Relaxed structures: KTaO3

In KTaO3, every O atom was replaced by S or Se. Each began in the structure of KTaO3, and the atoms and the lattice relaxed within its symmetry.

KTaS3 (Pm-3m), unstable to distortion according to a learned potential, relaxed in PBE (VASP):
{"group": "Pm-3m", "cell": {"a": 4.866}, "sites": [["K", "1b", 0.5, 0.5, 0.5], ["S", "3d", 0, 0, 0.5], ["Ta", "1a", 0, 0, 0]]}

KTaS3 (Pm-3m), unstable to distortion according to a learned potential, relaxed in revTPSS (VASP):
{"group": "Pm-3m", "cell": {"a": 4.846}, "sites": [["K", "1b", 0.5, 0.5, 0.5], ["S", "3d", 0, 0, 0.5], ["Ta", "1a", 0, 0, 0]]}

KTaSe3 (Pm-3m), unstable to distortion according to a learned potential, relaxed in PBE (VASP):
{"group": "Pm-3m", "cell": {"a": 5.118}, "sites": [["K", "1b", 0.5, 0.5, 0.5], ["Se", "3d", 0, 0, 0.5], ["Ta", "1a", 0, 0, 0]]}

KTaSe3 (Pm-3m), unstable to distortion according to a learned potential, relaxed in revTPSS (VASP):
{"group": "Pm-3m", "cell": {"a": 5.084}, "sites": [["K", "1b", 0.5, 0.5, 0.5], ["Se", "3d", 0, 0, 0.5], ["Ta", "1a", 0, 0, 0]]}
